Relaxed structures: V4InC2As

Films of V4InC2As with (11-20) faces were cut to different thicknesses. Each has the bulk's composition, and bare surfaces. Indices refer to the conventional cell of the ordered crystal (P-6m2). The in-plane lattice was held at the bulk's, and all atoms relaxed.

The (11-20) surface of V4InC2As (P-6m2), 4.5 Å film, relaxed in r2SCAN:
24
Lattice="12.3842 0 0 0 5.2924 0 0 0 16.0233" pbc="T T F"
As 6.192 1.129 6.013
In 0 2.355 6.425
C 3.409 4.417 6.569
C 8.975 4.417 6.569
V 4.512 2.84 6.694
V 7.872 2.84 6.694
V 2.25 0.646 6.876
V 10.134 0.646 6.876
V 4.545 0.153 8.012
V 7.839 0.153 8.012
C 3.406 1.814 8.012
C 8.978 1.814 8.012
V 2.354 3.53 8.012
V 10.03 3.53 8.012
As 6.192 3.752 8.012
In 0 4.888 8.012
V 2.25 0.646 9.147
V 10.134 0.646 9.147
V 4.512 2.84 9.329
V 7.872 2.84 9.329
C 3.409 4.417 9.454
C 8.975 4.417 9.454
In 0 2.355 9.598
As 6.192 1.129 10.011

The (11-20) surface of V4InC2As (P-6m2), 4.5 Å film, relaxed in PBEsol:
24
Lattice="12.3714 0 0 0 5.237 0 0 0 16.0233" pbc="T T F"
As 6.186 1.06 6.12
In 0 2.363 6.441
V 4.459 2.788 6.626
V 7.913 2.788 6.626
C 3.404 4.388 6.576
C 8.968 4.388 6.576
V 2.274 0.693 6.888
V 10.097 0.693 6.888
V 4.577 0.12 8.012
V 7.795 0.12 8.012
C 3.462 1.803 8.012
C 8.909 1.803 8.012
V 2.361 3.498 8.012
V 10.011 3.498 8.012
As 6.186 3.559 8.012
In 0 4.882 8.012
V 2.274 0.693 9.135
V 10.097 0.693 9.135
V 4.459 2.788 9.397
V 7.913 2.788 9.397
C 3.404 4.388 9.447
C 8.968 4.388 9.447
In 0 2.363 9.582
As 6.186 1.06 9.903

The (11-20) surface of V4InC2As (P-6m2), 6.0 Å film, relaxed in r2SCAN:
32
Lattice="12.3842 0 0 0 5.2924 0 0 0 17.5349" pbc="T T F"
As 6.192 1.16 5.986
In 0 2.45 6.457
C 3.33 4.383 6.534
C 9.054 4.383 6.534
V 4.365 2.728 6.598
V 8.019 2.728 6.598
V 2.374 0.739 6.718
V 10.01 0.739 6.718
In 0 5.125 7.907
V 4.493 0.043 7.967
V 7.891 0.043 7.967
C 3.413 1.818 8.038
C 8.971 1.818 8.038
As 6.192 3.544 7.953
V 2.352 3.555 8.068
V 10.033 3.555 8.068
V 2.352 0.908 9.467
V 10.033 0.908 9.467
C 3.413 4.464 9.497
C 8.971 4.464 9.497
As 6.192 0.898 9.581
In 0 2.479 9.628
V 4.493 2.689 9.568
V 7.891 2.689 9.568
V 2.374 3.386 10.817
V 10.01 3.386 10.817
V 4.365 0.081 10.937
V 8.019 0.081 10.937
C 3.33 1.737 11.001
C 9.054 1.737 11.001
In 0 5.096 11.078
As 6.192 3.806 11.549

The (11-20) surface of V4InC2As (P-6m2), 6.0 Å film, relaxed in PBEsol:
32
Lattice="12.3714 0 0 0 5.237 0 0 0 17.5349" pbc="T T F"
As 6.186 1.106 6.116
In 0 2.458 6.454
V 4.346 2.703 6.617
V 8.026 2.703 6.617
C 3.319 4.356 6.552
C 9.053 4.356 6.552
V 2.335 0.743 6.731
V 10.037 0.743 6.731
In 0 5.084 7.929
V 4.481 0.037 7.989
V 7.891 0.037 7.989
C 3.389 1.782 8.04
C 8.983 1.782 8.04
As 6.186 3.491 7.955
V 2.335 3.511 8.067
V 10.036 3.511 8.067
V 2.335 0.892 9.467
V 10.036 0.892 9.467
V 4.481 2.656 9.546
V 7.891 2.656 9.546
C 3.389 4.401 9.494
C 8.983 4.401 9.494
As 6.186 0.873 9.58
In 0 2.466 9.606
V 2.335 3.362 10.804
V 10.037 3.362 10.804
V 4.346 0.084 10.918
V 8.026 0.084 10.918
C 3.319 1.738 10.983
C 9.053 1.738 10.983
In 0 5.077 11.081
As 6.186 3.724 11.419

The (11-20) surface of V4InC2As (P-6m2), 7.6 Å film, relaxed in r2SCAN:
40
Lattice="12.3842 0 0 0 5.2924 0 0 0 19.0465" pbc="T T F"
As 6.192 1.206 6.033
In 0 2.476 6.39
C 3.308 4.392 6.495
C 9.076 4.392 6.495
V 4.286 2.712 6.575
V 8.098 2.712 6.575
V 2.356 0.728 6.673
V 10.028 0.728 6.673
As 6.192 3.532 7.868
In 0 5.154 7.909
V 4.465 0.032 7.958
V 7.92 0.032 7.958
C 3.36 1.778 8.039
C 9.024 1.778 8.039
V 2.348 3.558 8.058
V 10.036 3.558 8.058
V 2.379 0.904 9.523
As 6.192 0.888 9.523
V 10.005 0.904 9.523
In 0 2.551 9.523
V 4.461 2.666 9.523
V 7.923 2.666 9.523
C 3.407 4.456 9.523
C 8.977 4.456 9.523
C 3.36 1.778 11.007
C 9.024 1.778 11.007
V 2.348 3.558 10.988
V 10.036 3.558 10.988
V 4.465 0.032 11.089
V 7.92 0.032 11.089
In 0 5.154 11.137
As 6.192 3.532 11.178
V 2.356 0.728 12.373
V 10.028 0.728 12.373
V 4.286 2.712 12.471
V 8.098 2.712 12.471
C 3.308 4.392 12.551
C 9.076 4.392 12.551
In 0 2.476 12.657
As 6.192 1.206 13.013

The (11-20) surface of V4InC2As (P-6m2), 7.6 Å film, relaxed in PBEsol:
40
Lattice="12.3714 0 0 0 5.237 0 0 0 19.0465" pbc="T T F"
As 6.186 1.15 6.153
In 0 2.484 6.407
C 3.298 4.362 6.53
C 9.073 4.362 6.53
V 4.284 2.689 6.605
V 8.087 2.689 6.605
V 2.319 0.732 6.705
V 10.052 0.732 6.705
As 6.186 3.479 7.891
In 0 5.109 7.929
V 4.46 0.029 7.979
V 7.911 0.029 7.979
C 3.348 1.753 8.044
C 9.023 1.753 8.044
V 2.332 3.517 8.073
V 10.039 3.517 8.073
V 2.358 0.885 9.523
As 6.186 0.874 9.523
V 10.013 0.885 9.523
In 0 2.53 9.523
V 4.436 2.629 9.523
V 7.936 2.629 9.523
C 3.392 4.404 9.523
C 8.979 4.404 9.523
C 3.348 1.753 11.002
C 9.023 1.753 11.002
V 2.332 3.517 10.974
V 10.039 3.517 10.974
V 4.46 0.029 11.068
V 7.911 0.029 11.068
In 0 5.109 11.117
As 6.186 3.479 11.156
V 2.319 0.732 12.341
V 10.052 0.732 12.341
V 4.284 2.689 12.441
V 8.087 2.689 12.441
C 3.298 4.362 12.516
C 9.073 4.362 12.516
In 0 2.484 12.64
As 6.186 1.15 12.893
